Mg2BeCdS4 (R3m)

The starting structure is that of CdS (F-43m), with 1/2 of the Cd replaced by Mg and 1/4 of the Cd replaced by Be in one ordered arrangement.

Method
The geometry is from PBEsol (our DFT code, 420 eV cutoff) under symmetry constraints. Single-point runs followed with the hybrid HSE06 (our DFT code).

Computing times, on virtual CPUs of a shared AMD EPYC server
Method | k-points | One run
PBEsol (our DFT code) | 7×7×7 | 2.7 min on 1 CPU
r2SCAN (our DFT code) | 7×7×7 | 2.4 min on 2 CPUs
LMBJ (VASP) | 7×7×7 | not given
r2SCAN0 (our DFT code) | 4×4×4 | 2.1 min on 6 CPUs
HSE06 (our DFT code) | 4×4×4 | 75 s on 4 CPUs
One run is the wall time to compute the 16-atom cell from scratch, at fixed geometry with those k-points, plus any analysis of its bands, orbitals and charges, which differs between methods.

The formation energy's elemental references include the S8 molecule. For the thermal conductivity, force constants were fitted to randomly displaced supercells, with k-meshes of their own, for the phonons' Boltzmann equation with three-phonon, four-phonon and isotope scattering. The crystal is perfect, ordered and at its 0 K volume, and conduction and scattering by electrons are left out. With PBEsol, half of about 90 measured crystals came within a fifth and nine in ten within a factor of 1.7, not counting the softest and most anharmonic, for which no value is given. Heat that tunnels between modes is added, by Wigner's formula. A random alloy can conduct several times less than an ordered one, and tens of times less if its masses differ widely.

Properties
Method | Band gap (eV) | Formation energy (eV/atom) | Volume per atom (Å³) | Mean lattice thermal conductivity at 300 K (W/(m K))
PBEsol | 2.10 | −1.060 | 20.89 | 4.43
HSE06 | 3.26 | n/a | n/a | n/a

In PBEsol the gap is direct; the valence edge is mainly S p; the conduction edge is mainly Cd s and S s. r2SCAN0 typically makes a semiconductor's gap 0.7 eV too wide. The hybrid r2SCAN0 in our DFT code disagrees on the band gap, giving 4.24 eV.

Stability
At 0 K, PBEsol finds a vibration that is very soft or unstable, though r2SCAN in our DFT code finds no imaginary vibration at the zone centre.

Structure
data_Mg2BeCdS4
_symmetry_space_group_name_H-M 'R3m'
_symmetry_Int_Tables_number 160
_cell_length_a 3.869
_cell_length_b 3.869
_cell_length_c 77.329
_cell_angle_alpha 90
_cell_angle_beta 90
_cell_angle_gamma 120
loop_
_atom_site_label
_atom_site_fract_x
_atom_site_fract_y
_atom_site_fract_z
Be1 0 0 0.7534
Be2 0 0 0.121
Mg1 0 0 0.0041
Mg2 0 0 0.3808
Mg3 0 0 0.8717
Mg4 0 0 0.6274
S1 0 0 0.0355
S2 0 0 0.4124
S3 0 0 0.7802
S4 0 0 0.1477
S5 0 0 0.5267
S6 0 0 0.9031
S7 0 0 0.2824
S8 0 0 0.6588
Cd1 0 0 0.4946
Cd2 0 0 0.2503